Relaxed structures: ZrNi4P2

One point defect at a time was put into ZrNi4P2: Ni-on-P antisite; Ni vacancy; Zr vacancy. The perfect cell has 28 atoms. Its lattice was held, and the atoms relaxed.

ZrNi4P2 (P42/mnm), relaxed in r2SCAN+rVV10:
{"group": "P4_2/mnm", "cell": {"a": 6.873, "c": 3.54}, "sites": [["Ni", "8i", 0.0848, 0.3351, 0.5], ["P", "4f", 0.2193, 0.7807, 0.5], ["Zr", "2a", 0, 0, 0]]}

A neutral Ni-on-P antisite in ZrNi4P2 (P42/mnm), 28-atom cell, relaxed in r2SCAN:
{"group": "Imm2", "cell": {"a": 7.096, "b": 9.746, "c": 9.746}, "sites": [["Ni", "2a", 0, 0, 0.7162], ["Ni", "4d", 0, 0.2047, 0.3773], ["Ni", "4d", 0, 0.2187, 0.6259], ["Ni", "4d", 0, 0.2855, 0.8716], ["Ni", "4d", 0, 0.2885, 0.1221], ["Ni", "8e", 0.2392, 0.3726, 0.292], ["Ni", "8e", 0.2483, 0.1247, 0.2098], ["P", "2a", 0, 0, 0.2789], ["P", "2b", 0, 0.5, 0.2174], ["P", "2b", 0, 0.5, 0.7836], ["P", "8e", 0.2496, 0.2807, 0.4997], ["Zr", "2a", 0, 0, 0.9916], ["Zr", "2b", 0, 0.5, 0.504], ["Zr", "4c", 0.2476, 0, 0.5043]]}

A neutral Ni-on-P antisite in ZrNi4P2 (P42/mnm), 28-atom cell, relaxed in PBEsol:
{"group": "Imm2", "cell": {"a": 7.085, "b": 9.69, "c": 9.69}, "sites": [["Ni", "2a", 0, 0, 0.7157], ["Ni", "4d", 0, 0.2059, 0.3773], ["Ni", "4d", 0, 0.2194, 0.626], ["Ni", "4d", 0, 0.2855, 0.872], ["Ni", "4d", 0, 0.2878, 0.1224], ["Ni", "8e", 0.2398, 0.3727, 0.2911], ["Ni", "8e", 0.2482, 0.1246, 0.2107], ["P", "2a", 0, 0, 0.2795], ["P", "2b", 0, 0.5, 0.217], ["P", "2b", 0, 0.5, 0.7831], ["P", "8e", 0.2497, 0.281, 0.4998], ["Zr", "2a", 0, 0, 0.9924], ["Zr", "2b", 0, 0.5, 0.5035], ["Zr", "4c", 0.2482, 0, 0.5035]]}

A neutral Ni-on-P antisite in ZrNi4P2 (P42/mnm), 28-atom cell, relaxed in r2SCAN+rVV10:
{"group": "Imm2", "cell": {"a": 7.081, "b": 9.72, "c": 9.72}, "sites": [["Ni", "2a", 0, 0, 0.2838], ["Ni", "4d", 0, 0.2051, 0.6228], ["Ni", "4d", 0, 0.2187, 0.374], ["Ni", "4d", 0, 0.2853, 0.1284], ["Ni", "4d", 0, 0.2882, 0.8778], ["Ni", "8e", 0.2395, 0.3726, 0.7084], ["Ni", "8e", 0.2484, 0.1247, 0.7898], ["P", "2a", 0, 0, 0.721], ["P", "2b", 0, 0.5, 0.2162], ["P", "2b", 0, 0.5, 0.7827], ["P", "8e", 0.2496, 0.2808, 0.5003], ["Zr", "2a", 0, 0, 0.0083], ["Zr", "2b", 0, 0.5, 0.4961], ["Zr", "4c", 0.2476, 0, 0.4958]]}

A neutral Ni vacancy in ZrNi4P2 (P42/mnm), 28-atom cell, relaxed in r2SCAN:
27
Lattice="0 0 -7.0965 0 -6.8913 3.5482 -6.8913 0 -3.5482" pbc="T T T"
P -5.393 -1.535 -8.869
P -4.953 -4.892 -7.096
P -1.972 -1.941 -7.096
Ni -4.121 -1.192 -7.096
Zr -6.883 -0.008 -7.096
Ni -6.288 -4.548 -5.354
Ni -4.588 -6.31 -5.33
Zr -3.456 -3.447 -5.329
Ni -0.571 -2.311 -5.333
P -5.393 -1.535 -5.324
Ni -2.312 -0.584 -5.337
Ni -2.878 -5.767 -3.548
P -4.961 -4.967 -3.548
Ni -1.169 -4.022 -3.548
Ni -5.727 -2.869 -3.548
P -1.893 -1.927 -3.548
Ni -4.003 -1.136 -3.548
Ni -4.588 -6.31 -1.766
P -1.5 -5.368 -1.78
Zr -3.456 -3.447 -1.767
Ni -0.571 -2.311 -1.763
Ni -2.312 -0.584 -1.76
Ni -6.288 -4.548 -1.743
Zr -6.876 -6.885 0
Ni -2.848 -5.775 0
Ni -1.115 -4.034 0
P -1.5 -5.368 1.78

A neutral Ni vacancy in ZrNi4P2 (P42/mnm), 28-atom cell, relaxed in PBEsol:
27
Lattice="0 0 -7.0847 0 -6.8516 3.5424 -6.8516 0 -3.5424" pbc="T T T"
P -5.364 -1.532 -8.846
P -4.927 -4.852 -7.085
P -1.956 -1.931 -7.085
Ni -4.095 -1.185 -7.085
Zr -6.845 -0.005 -7.085
Ni -4.559 -6.269 -5.322
Ni -6.245 -4.514 -5.343
Zr -3.43 -3.428 -5.317
Ni -0.575 -2.301 -5.32
P -5.364 -1.532 -5.323
Ni -2.305 -0.585 -5.326
Ni -2.854 -5.741 -3.542
P -4.931 -4.936 -3.542
Ni -1.149 -4.006 -3.542
Ni -5.703 -2.845 -3.542
P -1.889 -1.916 -3.542
Ni -3.993 -1.124 -3.542
Ni -4.559 -6.269 -1.762
P -1.489 -5.339 -1.777
Zr -3.43 -3.428 -1.768
Ni -0.575 -2.301 -1.765
Ni -2.305 -0.585 -1.759
Ni -6.245 -4.514 -1.742
Zr -6.835 -6.846 0
Ni -2.832 -5.741 0
Ni -1.105 -4.017 0
P -1.489 -5.339 1.777

A neutral Ni vacancy in ZrNi4P2 (P42/mnm), 28-atom cell, relaxed in r2SCAN+rVV10:
27
Lattice="0 0 -7.0808 0 -6.8728 3.5404 -6.8728 0 -3.5404" pbc="T T T"
P -5.38 -1.533 -8.846
P -4.94 -4.873 -7.081
P -1.965 -1.936 -7.081
Ni -4.109 -1.187 -7.081
Zr -6.865 -0.008 -7.081
Ni -4.574 -6.291 -5.319
Ni -6.269 -4.531 -5.341
Zr -3.445 -3.437 -5.316
Ni -0.572 -2.308 -5.32
P -5.38 -1.533 -5.315
Ni -2.309 -0.584 -5.324
Ni -2.868 -5.755 -3.54
P -4.946 -4.953 -3.54
Ni -1.16 -4.013 -3.54
Ni -5.715 -2.859 -3.54
P -1.891 -1.922 -3.54
Ni -3.997 -1.13 -3.54
Ni -4.574 -6.291 -1.762
P -1.495 -5.355 -1.776
Zr -3.445 -3.437 -1.765
Ni -0.572 -2.308 -1.761
Ni -2.309 -0.584 -1.756
Ni -6.269 -4.531 -1.739
Zr -6.857 -6.867 0
Ni -2.841 -5.761 0
Ni -1.11 -4.025 0
P -1.495 -5.355 1.776

A neutral Zr vacancy in ZrNi4P2 (P42/mnm), 28-atom cell, relaxed in r2SCAN:
{"group": "Immm", "cell": {"a": 7.096, "b": 9.746, "c": 9.746}, "sites": [["Ni", "8l", 0, 0.1254, 0.2864], ["Ni", "8l", 0, 0.3749, 0.205], ["Ni", "16o", 0.2479, 0.2914, 0.3745], ["P", "4g", 0, 0.2707, 0], ["P", "4h", 0, 0.2169, 0.5], ["P", "8m", 0.2496, 0.5, 0.2807], ["Zr", "2b", 0, 0.5, 0.5], ["Zr", "4f", 0.2496, 0.5, 0]]}

A neutral Zr vacancy in ZrNi4P2 (P42/mnm), 28-atom cell, relaxed in PBEsol:
{"group": "Immm", "cell": {"a": 7.085, "b": 9.69, "c": 9.69}, "sites": [["Ni", "8l", 0, 0.1254, 0.2859], ["Ni", "8l", 0, 0.3751, 0.2059], ["Ni", "16o", 0.2478, 0.2904, 0.3745], ["P", "4g", 0, 0.271, 0], ["P", "4h", 0, 0.2168, 0.5], ["P", "8m", 0.2499, 0.5, 0.2812], ["Zr", "2b", 0, 0.5, 0.5], ["Zr", "4f", 0.2497, 0.5, 0]]}

A neutral Zr vacancy in ZrNi4P2 (P42/mnm), 28-atom cell, relaxed in r2SCAN+rVV10:
{"group": "Immm", "cell": {"a": 7.081, "b": 9.72, "c": 9.72}, "sites": [["Ni", "8l", 0, 0.1255, 0.286], ["Ni", "8l", 0, 0.3749, 0.2052], ["Ni", "16o", 0.2479, 0.2911, 0.3745], ["P", "4g", 0, 0.2703, 0], ["P", "4h", 0, 0.2167, 0.5], ["P", "8m", 0.2498, 0.5, 0.2812], ["Zr", "2b", 0, 0.5, 0.5], ["Zr", "4f", 0.2495, 0.5, 0]]}
